Computed properties of Sr2Au3Pb (R-3m)

This crystal was derived from Sr2Pd3Ge (R-3m) by replacing Pd by Au, then replacing Ge by Pb.

How was it computed?
Our DFT code relaxed the cell in r2SCAN, with our DFT code's soft PAW datasets, plane waves to 500 eV, Gaussian smearing of 0.1 eV. A copy was also relaxed with the hybrid HSE06 (our DFT code), PBEsol (our DFT code) and the machine-learned potential PET-OMat-S.

Computing times, on virtual CPUs of a shared AMD EPYC server
Method | k-points | One run
r2SCAN (our DFT code) | 8×8×8 | 62 s on 1 CPU
r2SCAN (GPAW) | 8×8×8 | not given
PBEsol (our DFT code) | 8×8×8 | 39 s on 1 CPU
r2SCAN+rVV10 (our DFT code) | 8×8×8 | 36 s on 1 CPU
r2SCAN-L (VASP) | 8×8×8 | not given
HSE06 (our DFT code) | 7×7×7 | 41 s on 8 CPUs
HISS (our DFT code) | 7×7×7 | 39 s on 8 CPUs
PET-OMat-S | n/a | under 1 s on 1 CPU
One run is the wall time to compute the 6-atom cell from scratch, at fixed geometry with those k-points, plus any analysis of its bands, orbitals and charges, which differs between methods.

HSE06 tends to make a metal's bands too wide and its moments too large, so a GGA is often nearer to measurement. The density of states is a broadened average over interpolated bands, and can be 20% or more from the value at the Fermi level itself.

Where are the atoms?
The crystal is trigonal (R-3m). Its primitive cell in extended XYZ format, in Å:
6
Lattice="-2.989 -1.7257 4.8447 2.989 -1.7257 4.8447 0 3.4514 4.8447" pbc="T T T"
Pb 0 0 0
Sr 0 0 5.467
Sr 0 0 9.067
Au 0 1.726 2.422
Au -1.494 -0.863 2.422
Au 1.494 -0.863 2.422

What does the calculation predict?
Property | r2SCAN | HSE06 | PBEsol | PET-OMat-S
Formation energy (eV/atom) | −0.570 | −0.508 | −0.519 | −0.539
Volume per atom (Å³) | 24.99 | 25.31 | 24.13 | 25.92
Bulk modulus (GPa) | n/a | 56 | 67 | 50
Density of states at E_F (states/eV per atom) | 0.42 | 0.37 | 0.44 | n/a
Shear modulus (GPa) | n/a | n/a | 24 | 11
Debye temperature from elasticity (K) | n/a | n/a | 168 | 115
Highest phonon at Γ (cm⁻¹) | 137 | 132 | 146 | 132

It has no band gap in r2SCAN. It has none in HSE06 or HISS either.

What is known of its stability?
At 0 K, r2SCAN finds no imaginary vibration at the zone centre.